Monoclinic Pb2CdSn3Te6 from first principles

Pb2CdSn3Te6 was built from Pb2CdSn3S6 (C2/m; itself made from PbSnS2 by substitution) by replacing S by Te.

How was it computed?
Structure relaxed by PBEsol in our DFT code. Relaxed separately: the machine-learned potential PET-MAD-S 1.6 and the hybrid HSE06 (our DFT code).

Computing times, on virtual CPUs of a shared AMD EPYC server
Method | k-points | One run
PBEsol (our DFT code) | 6×3×6 | 92 s on 1 CPU
MS0 (VASP) | 6×3×6 | not given
HSE06 (our DFT code) | 4×2×4 | 96 s on 4 CPUs
PET-MAD-S 1.6 | n/a | under 1 s on 1 CPU
One run is the wall time to compute the 12-atom cell from scratch, at fixed geometry with those k-points, plus any analysis of its bands, orbitals and charges, which differs between methods. Semilocal runs correct the energies, forces and stresses of HSE06 (our DFT code) for a coarse k-mesh, and a single run's time leaves them out.

Where are the atoms?
data_Pb2CdSn3Te6
_symmetry_space_group_name_H-M 'C2/m'
_symmetry_Int_Tables_number 12
_cell_length_a 19.366
_cell_length_b 4.46
_cell_length_c 8.901
_cell_angle_alpha 90
_cell_angle_beta 103.15
_cell_angle_gamma 90
loop_
_atom_site_label
_atom_site_fract_x
_atom_site_fract_y
_atom_site_fract_z
Te1 0.5031 0 0.2614
Te2 0.1648 0 0.0884
Te3 0.1615 0 0.5755
Cd1 0 0 0.5
Sn1 0.3327 0 0.6649
Sn2 0 0 0
Pb1 0.3349 0 0.1675

Cd has 6 Te at 3.05 to 3.09 Å; Sn has 6 Te at 3.10 to 3.23 Å.

What does the calculation predict?
Property | PBEsol | PET-MAD-S 1.6 | HSE06
Formation energy (eV/atom) | −0.304 | −0.379 | −0.348
Volume per atom (Å³) | 31.19 | 32.73 | 32.37
Bulk modulus (GPa) | 47 | 39 | n/a
Shear modulus (GPa) | 24 | 20 | n/a
Debye temperature from elasticity (K) | 191 | 175 | n/a
Highest TO phonon at Γ (cm⁻¹) | 116 | 112 | n/a

It has no band gap in PBEsol. r2SCAN in our DFT code has no result, as its relaxation didn't settle in 14 steps. r2SCAN in the program VASP has no result, as its relaxation didn't settle in 14 steps.

What is known of its stability?
At 0 K, PBEsol finds no imaginary vibration at the zone centre, though PET-MAD-S 1.6 finds it unstable, with imaginary vibration at the zone centre (down to 26i cm⁻¹).